Relaxed structures: InAl4As3Sb2

Films of InAl4As3Sb2 with (010) faces were cut to different thicknesses. Each has the bulk's composition, and bare surfaces. Indices refer to the conventional cell of the ordered crystal (Cm). The in-plane lattice was held at the bulk's, and all atoms relaxed.

InAl4As3Sb2 (Cm), relaxed in HSE06:
{"group": "Cm", "cell": {"a": 13.885, "b": 4.218, "c": 10.306, "beta": 119.28}, "sites": [["Al", "2a", 0.1986, 0, 0.8062], ["Al", "2a", 0.2992, 0.5, 0.1822], ["Al", "2a", 0.4043, 0, 0.6157], ["Al", "2a", 0.4856, 0.5, 0.9778], ["As", "2a", 0.001, 0, 0.7476], ["As", "2a", 0.2158, 0, 0.5792], ["As", "2a", 0.2943, 0.5, 0.9395], ["In", "2a", 0.1137, 0.5, 0.4175], ["Sb", "2a", 0.0941, 0.5, 0.1337], ["Sb", "2a", 0.3933, 0, 0.3507]]}

InAl4As3Sb2 (Cm), relaxed in PBEsol:
{"group": "Cm", "cell": {"a": 13.854, "b": 4.212, "c": 10.281, "beta": 119.35}, "sites": [["Al", "2a", 0.0146, 0, 0.0224], ["Al", "2a", 0.0955, 0.5, 0.3838], ["Al", "2a", 0.2004, 0, 0.8182], ["Al", "2a", 0.3017, 0.5, 0.1937], ["As", "2a", 0.206, 0, 0.0613], ["As", "2a", 0.2842, 0.5, 0.4206], ["As", "2a", 0.499, 0.5, 0.2526], ["In", "2a", 0.3861, 0, 0.5822], ["Sb", "2a", 0.1066, 0.5, 0.6491], ["Sb", "2a", 0.4058, 0, 0.8661]]}

The (010) surface of InAl4As3Sb2 (Cm), 4.2 Å film, relaxed in HSE06:
20
Lattice="12.6104 -0.0048 0 -2.8683 9.8985 0 0 0 15.1062" pbc="T T F"
Sb 10.915 0.362 5.915
Sb -0.065 4.676 5.946
As 1.136 8.636 6.36
As 6.606 6.426 6.525
As 5.374 2.554 6.573
In 10.661 2.914 7.043
Al -0.487 7.004 7.143
Al 3.71 0.939 7.347
Al 6.453 8.71 7.346
Al 5.125 4.772 7.539
Al -2.615 9.724 7.568
Al 1.582 3.763 7.76
Al 8.581 5.886 7.759
Al 7.252 2.052 7.963
In 2.922 7.866 8.064
As 10.245 7.501 8.533
As 1.735 1.479 8.581
As 8.875 3.684 8.746
Sb 3.176 5.313 9.192
Sb 4.806 9.623 9.16

The (010) surface of InAl4As3Sb2 (Cm), 4.2 Å film, relaxed in PBEsol:
20
Lattice="12.5705 0 0 -2.8554 9.8764 0 0 0 15.1062" pbc="T T F"
Sb 10.897 0.377 5.931
Sb -0.084 4.668 5.967
As 1.103 8.619 6.34
As 5.344 2.55 6.514
As 6.6 6.418 6.479
In 10.63 2.907 7.094
Al -0.49 6.986 7.191
Al 3.703 0.941 7.358
Al 6.452 8.687 7.352
Al 5.134 4.76 7.519
Al -2.579 9.698 7.587
Al 8.561 5.879 7.748
Al 1.594 3.749 7.754
Al 7.223 2.048 7.915
In 2.917 7.845 8.012
As 1.743 1.48 8.627
As 10.202 7.488 8.592
As 8.816 3.681 8.767
Sb 4.773 9.607 9.139
Sb 3.184 5.315 9.175

The (010) surface of InAl4As3Sb2 (Cm), 4.2 Å film, relaxed in r2SCAN:
20
Lattice="12.6128 -0.0071 0 -2.8707 9.9026 0 0 0 15.1062" pbc="T T F"
Sb 10.91 0.356 5.901
Sb -0.055 4.683 5.938
As 1.144 8.641 6.375
As 6.595 6.425 6.544
As 5.372 2.554 6.6
In 10.669 2.913 7.028
Al -0.481 7.009 7.137
Al 6.447 8.713 7.343
Al 3.711 0.936 7.356
Al 5.117 4.772 7.55
Al -2.625 9.727 7.557
Al 1.576 3.765 7.764
Al 8.582 5.883 7.751
Al 7.26 2.054 7.969
In 2.928 7.868 8.079
As 10.243 7.501 8.506
As 1.724 1.477 8.563
As 8.886 3.686 8.731
Sb 3.168 5.311 9.205
Sb 4.816 9.63 9.168

The (010) surface of InAl4As3Sb2 (Cm), 6.3 Å film, relaxed in HSE06:
30
Lattice="12.6104 -0.0048 0 -2.8683 9.8985 0 0 0 17.2124" pbc="T T F"
Sb 11.361 0.289 6.15
Sb 0.087 4.618 6.164
As 1.109 8.638 6.235
As 5.558 2.428 6.405
As 7.065 6.278 6.387
In 10.591 2.899 6.806
Al 5.237 4.774 6.948
Al -0.584 7.058 6.943
Al 6.55 8.585 6.899
Al 3.638 1.022 6.987
As 1.857 1.56 8.606
Al 6.71 2.168 8.606
As 8.77 3.578 8.606
Al 1.087 3.964 8.606
Sb 3.284 5.459 8.606
Al 8.187 5.985 8.606
As 10.266 7.468 8.606
In 2.287 8.123 8.606
Sb 4.731 9.516 8.606
Al 9.621 9.878 8.606
Al 3.638 1.022 10.225
Al 5.237 4.774 10.264
Al -0.584 7.058 10.269
Al 6.55 8.585 10.313
In 10.591 2.899 10.407
As 5.558 2.428 10.808
As 7.065 6.278 10.825
Sb 0.087 4.618 11.048
As 1.109 8.638 10.977
Sb 11.361 0.289 11.062

The (010) surface of InAl4As3Sb2 (Cm), 6.3 Å film, relaxed in PBEsol:
30
Lattice="12.5705 0 0 -2.8554 9.8764 0 0 0 17.2124" pbc="T T F"
Sb 11.335 0.291 6.147
Sb 0.103 4.607 6.159
As 1.115 8.619 6.217
As 5.55 2.419 6.393
As 7.061 6.261 6.372
In 10.573 2.895 6.83
Al 6.542 8.562 6.927
Al 3.633 1.018 7.005
Al 5.235 4.764 6.976
Al -0.57 7.041 6.965
As 1.841 1.558 8.606
Al 6.664 2.18 8.606
As 8.736 3.578 8.606
Al 1.055 3.954 8.606
Sb 3.255 5.459 8.606
Al 8.147 5.985 8.606
As 10.221 7.461 8.606
In 2.236 8.122 8.606
Sb 4.697 9.5 8.606
Al 9.577 9.868 8.606
Al 3.633 1.018 10.208
Al 5.235 4.764 10.237
Al -0.57 7.041 10.247
Al 6.542 8.562 10.285
In 10.573 2.895 10.383
As 5.55 2.419 10.819
As 7.061 6.261 10.84
As 1.115 8.619 10.995
Sb 11.335 0.291 11.065
Sb 0.103 4.607 11.053

The (010) surface of InAl4As3Sb2 (Cm), 6.3 Å film, relaxed in r2SCAN:
30
Lattice="12.6128 -0.0071 0 -2.8707 9.9026 0 0 0 17.2124" pbc="T T F"
Sb 11.368 0.284 6.147
Sb 0.086 4.622 6.16
As 1.101 8.646 6.235
As 5.554 2.43 6.409
As 7.065 6.276 6.391
In 10.592 2.896 6.803
Al 5.237 4.775 6.941
Al -0.588 7.063 6.936
Al 6.552 8.582 6.891
Al 3.635 1.025 6.981
As 1.86 1.56 8.606
Al 6.712 2.17 8.606
As 8.771 3.577 8.606
Al 1.085 3.962 8.606
Sb 3.285 5.462 8.606
Al 8.194 5.983 8.606
As 10.271 7.465 8.606
In 2.282 8.131 8.606
Sb 4.736 9.518 8.606
Al 9.629 9.877 8.606
Al 3.635 1.025 10.231
Al 5.237 4.775 10.271
Al -0.588 7.063 10.276
Al 6.552 8.582 10.322
In 10.592 2.896 10.41
As 5.554 2.43 10.804
As 7.065 6.276 10.822
As 1.101 8.646 10.977
Sb 11.368 0.284 11.066
Sb 0.086 4.622 11.053

The (010) surface of InAl4As3Sb2 (Cm), 8.4 Å film, relaxed in HSE06:
40
Lattice="12.6104 -0.0048 0 -2.8683 9.8985 0 0 0 19.3186" pbc="T T F"
Sb 11.372 0.322 6.102
Sb 0.071 4.606 6.134
As 1.075 8.609 6.208
As 5.579 2.419 6.385
As 7.074 6.306 6.378
In 10.639 2.892 6.966
Al 5.313 4.749 7.028
Al 6.618 8.606 6.977
Al 3.73 0.97 7.092
Al -0.535 7.012 7.075
Al 1.231 3.869 8.439
In 2.434 8.027 8.409
Al 6.791 2.15 8.509
Al 8.226 6.021 8.539
Al 9.743 9.858 8.454
Sb 4.789 9.519 8.635
As 1.972 1.499 8.692
As 8.781 3.613 8.672
Sb 3.383 5.393 8.662
As 10.313 7.443 8.712
As 5.442 2.496 10.607
As 6.843 6.445 10.626
As 1.041 8.564 10.647
Sb 11.122 0.442 10.656
Sb -0.082 4.572 10.684
Al 3.354 1.074 10.78
Al -0.948 7.101 10.809
In 10.173 3.076 10.91
Al 4.872 4.911 10.865
Al 6.102 8.816 10.879
Al 7.204 2.06 12.243
Al 8.601 5.917 12.227
Al 1.747 3.659 12.342
Al -2.426 9.7 12.291
In 2.899 7.843 12.353
As 2.203 1.359 12.94
As 10.45 7.365 12.933
As 8.815 3.658 13.111
Sb 3.632 5.274 13.217
Sb 4.942 9.553 13.184

The (010) surface of InAl4As3Sb2 (Cm), 8.4 Å film, relaxed in PBEsol:
40
Lattice="12.5705 0 0 -2.8554 9.8764 0 0 0 19.3186" pbc="T T F"
Sb 11.348 0.329 6.107
Sb 0.073 4.599 6.135
As 1.074 8.592 6.193
As 5.567 2.409 6.364
As 7.071 6.288 6.36
In 10.622 2.886 7.008
Al 6.619 8.58 7.005
Al 3.728 0.965 7.115
Al 5.315 4.735 7.05
Al -0.518 6.998 7.108
Al 1.212 3.857 8.441
In 2.413 8.018 8.402
Al 6.755 2.153 8.498
Al 8.195 6.018 8.534
Al 9.71 9.844 8.463
Sb 4.769 9.504 8.634
As 1.961 1.497 8.707
As 8.744 3.612 8.684
Sb 3.362 5.388 8.661
As 10.273 7.433 8.728
As 5.416 2.494 10.59
As 6.818 6.435 10.612
As 1.031 8.55 10.634
Sb 11.075 0.45 10.657
Sb -0.088 4.566 10.684
Al 3.337 1.079 10.784
Al -0.958 7.091 10.82
In 10.126 3.08 10.917
Al 4.853 4.906 10.855
Al 6.069 8.796 10.878
Al 7.194 2.06 12.21
Al 8.586 5.903 12.204
Al 1.762 3.642 12.314
In 2.909 7.824 12.31
Al -2.398 9.673 12.268
As 2.214 1.349 12.959
As 10.424 7.347 12.955
As 8.787 3.654 13.126
Sb 3.635 5.267 13.212
Sb 4.931 9.537 13.184

The (010) surface of InAl4As3Sb2 (Cm), 8.4 Å film, relaxed in r2SCAN:
40
Lattice="12.6128 -0.0071 0 -2.8707 9.9026 0 0 0 19.3186" pbc="T T F"
Sb 11.381 0.317 6.103
Sb 0.073 4.609 6.138
As 1.068 8.617 6.205
As 5.576 2.419 6.391
As 7.077 6.302 6.384
In 10.639 2.89 6.963
Al 5.31 4.749 7.011
Al 6.617 8.602 6.958
Al 3.724 0.972 7.079
Al -0.542 7.02 7.063
Al 1.23 3.867 8.449
In 2.428 8.033 8.407
Al 6.792 2.151 8.511
Al 8.23 6.02 8.542
Al 9.748 9.858 8.461
Sb 4.791 9.521 8.618
As 1.976 1.498 8.688
As 8.78 3.613 8.67
Sb 3.384 5.396 8.651
As 10.317 7.442 8.706
As 5.446 2.494 10.612
As 6.847 6.446 10.631
As 1.038 8.568 10.648
Sb 11.126 0.441 10.667
Sb -0.08 4.574 10.701
Al 3.359 1.072 10.777
Al -0.949 7.106 10.807
In 10.17 3.079 10.912
Al 4.877 4.91 10.857
Al 6.101 8.814 10.87
Al 8.595 5.92 12.24
Al 7.2 2.065 12.256
Al -2.431 9.704 12.307
Al 1.746 3.655 12.361
In 2.897 7.845 12.356
As 2.206 1.354 12.935
As 10.447 7.366 12.927
As 8.809 3.663 13.113
Sb 3.639 5.272 13.216
Sb 4.944 9.557 13.18
